Relaxed structures: GeBiSbTe4

In GeBiSbTe4, a fraction x of the Ge atoms was replaced by Sn. Every composition used one cell of 14 atoms with 2 of these sites, and the atoms and the lattice relaxed.

GeBiSbTe4 (C2/m), unstable to distortion according to a learned potential, relaxed in PBEsol (VASP):
{"group": "C2/m", "cell": {"a": 26.454, "b": 4.265, "c": 7.379, "beta": 95.39}, "sites": [["Bi", "4i", 0.209, 0.5, 0.5785], ["Ge", "2a", 0, 0, 0], ["Ge", "2d", 0, 0.5, 0.5], ["Sb", "4i", 0.2085, 0, 0.0642], ["Te", "4i", 0.0595, 0.5, 0.8539], ["Te", "4i", 0.0617, 0, 0.3527], ["Te", "4i", 0.1385, 0, 0.7161], ["Te", "4i", 0.1434, 0.5, 0.2109]]}

SnGeBi2Sb2Te8 (C2/m), unstable to distortion according to a learned potential, relaxed in r2SCAN (VASP):
{"group": "C2/m", "cell": {"a": 26.78, "b": 4.315, "c": 7.735, "beta": 96.12}, "sites": [["Bi", "4i", 0.2107, 0.5, 0.5878], ["Ge", "2d", 0, 0.5, 0.5], ["Sb", "4i", 0.2112, 0, 0.079], ["Sn", "2a", 0, 0, 0], ["Te", "4i", 0.0625, 0.5, 0.8389], ["Te", "4i", 0.063, 0, 0.351], ["Te", "4i", 0.1427, 0, 0.7038], ["Te", "4i", 0.1479, 0.5, 0.1993]]}

SnGeBi2Sb2Te8 (C2/m), unstable to distortion according to a learned potential, relaxed in PBEsol (VASP):
{"group": "C2/m", "cell": {"a": 26.486, "b": 4.305, "c": 7.519, "beta": 95.75}, "sites": [["Bi", "4i", 0.2101, 0.5, 0.5789], ["Ge", "2d", 0, 0.5, 0.5], ["Sb", "4i", 0.2095, 0, 0.0689], ["Sn", "2a", 0, 0, 0], ["Te", "4i", 0.0637, 0.5, 0.844], ["Te", "4i", 0.0639, 0, 0.3615], ["Te", "4i", 0.142, 0, 0.7151], ["Te", "4i", 0.1453, 0.5, 0.2102]]}

SnBiSbTe4 (C2/m), relaxed in r2SCAN (VASP):
{"group": "C2/m", "cell": {"a": 27.152, "b": 4.35, "c": 7.778, "beta": 95.7}, "sites": [["Bi", "4i", 0.2114, 0.5, 0.5891], ["Sb", "4i", 0.2143, 0, 0.0833], ["Sn", "2a", 0, 0, 0], ["Sn", "2d", 0, 0.5, 0.5], ["Te", "4i", 0.0639, 0.5, 0.8408], ["Te", "4i", 0.0653, 0, 0.3393], ["Te", "4i", 0.1448, 0, 0.6953], ["Te", "4i", 0.1506, 0.5, 0.1868]]}

SnBiSbTe4 (C2/m), relaxed in PBEsol (VASP):
{"group": "C2/m", "cell": {"a": 26.563, "b": 4.341, "c": 7.618, "beta": 95.81}, "sites": [["Bi", "4i", 0.2107, 0.5, 0.5825], ["Sb", "4i", 0.2111, 0, 0.0705], ["Sn", "2a", 0, 0, 0], ["Sn", "2d", 0, 0.5, 0.5], ["Te", "4i", 0.0659, 0.5, 0.853], ["Te", "4i", 0.0679, 0, 0.3514], ["Te", "4i", 0.1437, 0, 0.7141], ["Te", "4i", 0.1484, 0.5, 0.2079]]}
